Monoclinic NaLiScSbS4 from first principles

NaLiScSbS4 was derived from Na2ScSbTe4 (P2/m) by replacing Te by S, then replacing 50% of the Na by Li in an ordered pattern.

How was it computed?
The geometry is from PBEsol (VASP, 520 eV cutoff) under symmetry constraints. Values from the hybrid HSE06 (VASP) and the machine-learned potential MACE-MPA-0+D3(BJ) follow a separate relaxation.

Computing times, on virtual CPUs of a shared Intel Xeon server
Method | k-points | One run
PBEsol (VASP) | 4×7×4 | not given
r2SCAN (GPAW) | 4×7×4 | 5.3 min on 6 CPUs
TM (VASP) | 4×7×4 | not given
RS-DDH (VASP) | 2×4×2 | not given
HSE06 (VASP) | 3×4×3 | not given
MACE-MPA-0+D3(BJ) | n/a | under 1 s on 1 CPU
One run is the wall time to compute the 8-atom cell from scratch, at fixed geometry with those k-points, plus any analysis of its bands, orbitals and charges, which differs between methods. One run of RS-DDH (VASP) leaves out the run for its permittivity. Semilocal runs correct the energies, forces and stresses of HSE06 (VASP) for a coarse k-mesh, and a single run's time leaves them out.

Spin-orbit coupling is left out of the properties listed below, though the crystal holds Sb. The formation energy's elemental references include the S8 molecule. The HSE06 k-mesh is coarse, which can put its gap about 0.05 eV off.

Where are the atoms?
The crystal is monoclinic (P2/m). Its primitive cell in fractional coordinates:
a, b, c = 6.661, 3.781, 6.652 Å; α, β, γ = 90°, 109.09°, 90°
Li 0 0 0
Na 0.5 0.5 0
Sc 0 0.5 0.5
Sb 0.5 0 0.5
S 0.2284 0 0.7282
S 0.7716 0 0.2718
S 0.2345 0.5 0.2585
S 0.7655 0.5 0.7415

What does the calculation predict?
Band gap (eV): PBEsol gives 1.25, HSE06 gives 2.12
Formation energy (eV/atom): PBEsol gives −1.244, HSE06 gives −1.298, MACE-MPA-0+D3(BJ) gives −1.351
Volume per atom (Å³): PBEsol gives 19.79, HSE06 gives 20.22, MACE-MPA-0+D3(BJ) gives 19.50
Mean static permittivity: PBEsol gives 45.0
Bulk modulus (GPa): PBEsol gives 52, MACE-MPA-0+D3(BJ) gives 53

In PBEsol the gap is indirect; the valence edge is mainly S p and Sb s; the conduction edge is mainly Sc d. Local-orbital BLYP in the program SIESTA disagrees on the volume per atom, giving 21.97 Å³.

What is known of its stability?
At 0 K, PBEsol finds no imaginary vibration at the zone centre.